Relaxed structures: Sc5Co4Cu

Films of Sc5Co4Cu with (110) faces were cut to different thicknesses. Each has the bulk's composition, and bare surfaces. The in-plane lattice was held at the bulk's, and all atoms relaxed.

The (110) surface of Sc5Co4Cu (P4/mmm), 4.3 Å film, relaxed in r2SCAN:
20
Lattice="16.0724 0 0 0 4.3642 0 0 0 15.1668" pbc="T T F"
Sc 0 2.182 6.336
Sc 3.25 2.182 6.362
Sc 6.308 2.182 6.381
Sc 9.765 2.182 6.381
Sc 12.823 2.182 6.362
Cu 8.036 0 6.835
Co 4.837 0 6.88
Co 11.235 0 6.88
Co 1.619 0 7.043
Co 14.453 0 7.043
Co 1.619 2.182 8.123
Co 14.453 2.182 8.123
Co 4.837 2.182 8.286
Cu 8.036 2.182 8.332
Co 11.235 2.182 8.286
Sc 0 0 8.831
Sc 3.25 0 8.805
Sc 6.308 0 8.786
Sc 9.765 0 8.786
Sc 12.823 0 8.805

The (110) surface of Sc5Co4Cu (P4/mmm), 4.3 Å film, relaxed in PBEsol:
20
Lattice="15.8803 0 0 0 4.3336 0 0 0 15.1668" pbc="T T F"
Sc 0 2.167 6.35
Sc 3.181 2.167 6.38
Sc 6.227 2.167 6.383
Sc 9.653 2.167 6.383
Sc 12.699 2.167 6.38
Cu 7.94 0 6.835
Co 4.777 0 6.887
Co 11.103 0 6.887
Co 1.585 0 6.998
Co 14.296 0 6.998
Co 1.585 2.167 8.169
Co 14.296 2.167 8.169
Co 4.777 2.167 8.28
Cu 7.94 2.167 8.332
Co 11.103 2.167 8.28
Sc 0 0 8.817
Sc 3.181 0 8.786
Sc 6.227 0 8.784
Sc 9.653 0 8.784
Sc 12.699 0 8.786

The (110) surface of Sc5Co4Cu (P4/mmm), 4.3 Å film, relaxed in r2SCAN+rVV10:
20
Lattice="16.0127 0 0 0 4.3503 0 0 0 15.1668" pbc="T T F"
Sc 0 2.175 6.327
Sc 3.214 2.175 6.357
Sc 6.276 2.175 6.379
Sc 9.737 2.175 6.379
Sc 12.799 2.175 6.357
Cu 8.006 0 6.845
Co 4.797 0 6.884
Co 11.216 0 6.884
Co 1.596 0 7.017
Co 14.417 0 7.017
Co 1.596 2.175 8.15
Co 14.417 2.175 8.15
Co 4.797 2.175 8.283
Cu 8.006 2.175 8.322
Co 11.216 2.175 8.283
Sc 0 0 8.84
Sc 3.214 0 8.809
Sc 6.276 0 8.788
Sc 9.737 0 8.788
Sc 12.799 0 8.809

The (110) surface of Sc5Co4Cu (P4/mmm), 6.5 Å film, relaxed in r2SCAN:
30
Lattice="16.0724 0 0 0 4.3642 0 0 0 17.3336" pbc="T T F"
Sc 0 2.182 6.437
Sc 3.128 2.182 6.434
Sc 6.225 2.182 6.449
Sc 9.847 2.182 6.449
Sc 12.944 2.182 6.434
Co 1.543 0 6.658
Co 4.712 0 6.678
Co 11.361 0 6.678
Co 14.53 0 6.658
Cu 8.036 0 6.753
Sc 0 0 8.667
Sc 3.103 0 8.667
Sc 6.191 0 8.667
Sc 9.882 0 8.667
Sc 12.97 0 8.667
Co 1.561 2.182 8.667
Co 4.687 2.182 8.667
Cu 8.036 2.182 8.667
Co 11.385 2.182 8.667
Co 14.511 2.182 8.667
Cu 8.036 0 10.581
Co 1.543 0 10.676
Co 4.712 0 10.656
Co 11.361 0 10.656
Co 14.53 0 10.676
Sc 0 2.182 10.896
Sc 3.128 2.182 10.9
Sc 6.225 2.182 10.884
Sc 9.847 2.182 10.884
Sc 12.944 2.182 10.9

The (110) surface of Sc5Co4Cu (P4/mmm), 6.5 Å film, relaxed in PBEsol:
30
Lattice="15.8803 0 0 0 4.3336 0 0 0 17.3336" pbc="T T F"
Sc 0 2.167 6.456
Sc 3.087 2.167 6.452
Sc 6.151 2.167 6.463
Sc 9.729 2.167 6.463
Sc 12.793 2.167 6.452
Co 1.524 0 6.671
Co 4.66 0 6.693
Cu 7.94 0 6.749
Co 11.22 0 6.693
Co 14.357 0 6.671
Sc 0 0 8.667
Sc 3.067 0 8.667
Sc 6.122 0 8.667
Sc 9.758 0 8.667
Sc 12.813 0 8.667
Co 1.547 2.167 8.667
Co 4.641 2.167 8.667
Cu 7.94 2.167 8.667
Co 11.239 2.167 8.667
Co 14.334 2.167 8.667
Co 4.66 0 10.64
Cu 7.94 0 10.585
Co 11.22 0 10.64
Co 1.524 0 10.663
Co 14.357 0 10.663
Sc 0 2.167 10.878
Sc 3.087 2.167 10.881
Sc 6.151 2.167 10.87
Sc 9.729 2.167 10.87
Sc 12.793 2.167 10.881

The (110) surface of Sc5Co4Cu (P4/mmm), 6.5 Å film, relaxed in r2SCAN+rVV10:
30
Lattice="16.0127 0 0 0 4.3503 0 0 0 17.3336" pbc="T T F"
Sc 0 2.175 6.437
Sc 3.121 2.175 6.434
Sc 6.212 2.175 6.443
Sc 9.801 2.175 6.443
Sc 12.892 2.175 6.434
Co 1.539 0 6.663
Co 4.698 0 6.682
Co 11.314 0 6.682
Co 14.474 0 6.663
Cu 8.006 0 6.752
Sc 0 0 8.667
Sc 3.095 0 8.667
Sc 6.177 0 8.667
Sc 9.836 0 8.667
Sc 12.918 0 8.667
Co 1.557 2.175 8.667
Co 4.675 2.175 8.667
Cu 8.006 2.175 8.667
Co 11.338 2.175 8.667
Co 14.456 2.175 8.667
Cu 8.006 0 10.581
Co 1.539 0 10.671
Co 4.698 0 10.651
Co 11.314 0 10.651
Co 14.474 0 10.671
Sc 0 2.175 10.897
Sc 3.121 2.175 10.9
Sc 6.212 2.175 10.89
Sc 9.801 2.175 10.89
Sc 12.892 2.175 10.9
